Relaxed structures: Mn

Biaxial strain was applied to pure Mn in the (0001) plane. Positive strain is tensile. The atoms and the rest of the lattice relaxed, so that the only stress is the imposed one.

Mn (R-3m), relaxed in r2SCAN (our DFT code):
{"group": "R-3m", "cell": {"a": 2.457, "c": 17.932}, "sites": [["Mn", "3a", 0, 0, 0], ["Mn", "6c", 0, 0, 0.2224]]}

Mn (R-3m), relaxed in LDA (VASP):
{"group": "R-3m", "cell": {"a": 2.433, "c": 17.653}, "sites": [["Mn", "3a", 0, 0, 0], ["Mn", "6c", 0, 0, 0.2221]]}

Mn (R-3m), relaxed in MS-B86bl (VASP):
{"group": "R-3m", "cell": {"a": 2.454, "c": 17.905}, "sites": [["Mn", "3a", 0, 0, 0], ["Mn", "6c", 0, 0, 0.2225]]}

Mn (R-3m), relaxed in HSE06 (our DFT code):
{"group": "R-3m", "cell": {"a": 2.428, "c": 18.043}, "sites": [["Mn", "3a", 0, 0, 0], ["Mn", "6c", 0, 0, 0.2249]]}

Mn (R-3m), -2% biaxial strain in the (0001) plane, relaxed in r2SCAN (our DFT code):
{"group": "R-3m", "cell": {"a": 2.408, "c": 18.156}, "sites": [["Mn", "3a", 0, 0, 0], ["Mn", "6c", 0, 0, 0.2222]]}

Mn (R-3m), -2% biaxial strain in the (0001) plane, relaxed in PBEsol (our DFT code):
{"group": "R-3m", "cell": {"a": 2.404, "c": 18.066}, "sites": [["Mn", "3a", 0, 0, 0], ["Mn", "6c", 0, 0, 0.222]]}

Mn (R-3m), -2% biaxial strain in the (0001) plane, relaxed in LDA (VASP):
{"group": "R-3m", "cell": {"a": 2.384, "c": 17.91}, "sites": [["Mn", "3a", 0, 0, 0], ["Mn", "6c", 0, 0, 0.2219]]}

Mn (R-3m), -2% biaxial strain in the (0001) plane, relaxed in MS-B86bl (VASP):
{"group": "R-3m", "cell": {"a": 2.405, "c": 18.176}, "sites": [["Mn", "3a", 0, 0, 0], ["Mn", "6c", 0, 0, 0.2214]]}

Mn (R-3m), -2% biaxial strain in the (0001) plane, relaxed in HSE06 (our DFT code):
{"group": "R-3m", "cell": {"a": 2.379, "c": 18.249}, "sites": [["Mn", "3a", 0, 0, 0], ["Mn", "6c", 0, 0, 0.2248]]}

Mn (R-3m), -1% biaxial strain in the (0001) plane, relaxed in r2SCAN (our DFT code):
{"group": "R-3m", "cell": {"a": 2.433, "c": 18.044}, "sites": [["Mn", "3a", 0, 0, 0], ["Mn", "6c", 0, 0, 0.2223]]}

Mn (R-3m), -1% biaxial strain in the (0001) plane, relaxed in PBEsol (our DFT code):
{"group": "R-3m", "cell": {"a": 2.429, "c": 17.956}, "sites": [["Mn", "3a", 0, 0, 0], ["Mn", "6c", 0, 0, 0.2221]]}

Mn (R-3m), -1% biaxial strain in the (0001) plane, relaxed in LDA (VASP):
{"group": "R-3m", "cell": {"a": 2.409, "c": 17.782}, "sites": [["Mn", "3a", 0, 0, 0], ["Mn", "6c", 0, 0, 0.222]]}

Mn (R-3m), -1% biaxial strain in the (0001) plane, relaxed in MS-B86bl (VASP):
{"group": "R-3m", "cell": {"a": 2.429, "c": 18.042}, "sites": [["Mn", "3a", 0, 0, 0], ["Mn", "6c", 0, 0, 0.2222]]}

Mn (R-3m), -1% biaxial strain in the (0001) plane, relaxed in HSE06 (our DFT code):
{"group": "R-3m", "cell": {"a": 2.403, "c": 18.145}, "sites": [["Mn", "3a", 0, 0, 0], ["Mn", "6c", 0, 0, 0.2248]]}

Mn (R-3m), +1% biaxial strain in the (0001) plane, relaxed in r2SCAN (our DFT code):
{"group": "R-3m", "cell": {"a": 2.482, "c": 17.811}, "sites": [["Mn", "3a", 0, 0, 0], ["Mn", "6c", 0, 0, 0.2225]]}

Mn (R-3m), +1% biaxial strain in the (0001) plane, relaxed in PBEsol (our DFT code):
{"group": "R-3m", "cell": {"a": 2.478, "c": 17.716}, "sites": [["Mn", "3a", 0, 0, 0], ["Mn", "6c", 0, 0, 0.2222]]}

Mn (R-3m), +1% biaxial strain in the (0001) plane, relaxed in LDA (VASP):
{"group": "R-3m", "cell": {"a": 2.457, "c": 17.531}, "sites": [["Mn", "3a", 0, 0, 0], ["Mn", "6c", 0, 0, 0.2221]]}

Mn (R-3m), +1% biaxial strain in the (0001) plane, relaxed in MS-B86bl (VASP):
{"group": "R-3m", "cell": {"a": 2.478, "c": 17.761}, "sites": [["Mn", "3a", 0, 0, 0], ["Mn", "6c", 0, 0, 0.2224]]}

Mn (R-3m), +2% biaxial strain in the (0001) plane, relaxed in r2SCAN (our DFT code):
{"group": "R-3m", "cell": {"a": 2.506, "c": 17.687}, "sites": [["Mn", "3a", 0, 0, 0], ["Mn", "6c", 0, 0, 0.2225]]}

Mn (R-3m), +2% biaxial strain in the (0001) plane, relaxed in PBEsol (our DFT code):
{"group": "R-3m", "cell": {"a": 2.502, "c": 17.605}, "sites": [["Mn", "3a", 0, 0, 0], ["Mn", "6c", 0, 0, 0.2223]]}

Mn (R-3m), +2% biaxial strain in the (0001) plane, relaxed in LDA (VASP):
{"group": "R-3m", "cell": {"a": 2.482, "c": 17.412}, "sites": [["Mn", "3a", 0, 0, 0], ["Mn", "6c", 0, 0, 0.2222]]}

Mn (R-3m), +2% biaxial strain in the (0001) plane, relaxed in MS-B86bl (VASP):
{"group": "R-3m", "cell": {"a": 2.503, "c": 17.62}, "sites": [["Mn", "3a", 0, 0, 0], ["Mn", "6c", 0, 0, 0.2222]]}

Mn (R-3m), +2% biaxial strain in the (0001) plane, other dimensions held, relaxed in r2SCAN (our DFT code):
{"group": "R-3m", "cell": {"a": 2.506, "c": 17.933}, "sites": [["Mn", "3a", 0, 0, 0], ["Mn", "6c", 0, 0, 0.2226]]}

Mn (R-3m), +2% biaxial strain in the (0001) plane, other dimensions held, relaxed in PBEsol (our DFT code):
{"group": "R-3m", "cell": {"a": 2.502, "c": 17.835}, "sites": [["Mn", "3a", 0, 0, 0], ["Mn", "6c", 0, 0, 0.2222]]}

Mn (R-3m), +2% biaxial strain in the (0001) plane, other dimensions held, relaxed in LDA (VASP):
{"group": "R-3m", "cell": {"a": 2.482, "c": 17.653}, "sites": [["Mn", "3a", 0, 0, 0], ["Mn", "6c", 0, 0, 0.2222]]}

Mn (R-3m), +2% biaxial strain in the (0001) plane, other dimensions held, relaxed in MS-B86bl (VASP):
{"group": "R-3m", "cell": {"a": 2.503, "c": 17.905}, "sites": [["Mn", "3a", 0, 0, 0], ["Mn", "6c", 0, 0, 0.2226]]}

Mn (R-3m), +2% biaxial strain in the (0001) plane, other dimensions held, relaxed in HSE06 (our DFT code):
{"group": "R-3m", "cell": {"a": 2.476, "c": 18.04}, "sites": [["Mn", "3a", 0, 0, 0], ["Mn", "6c", 0, 0, 0.2253]]}
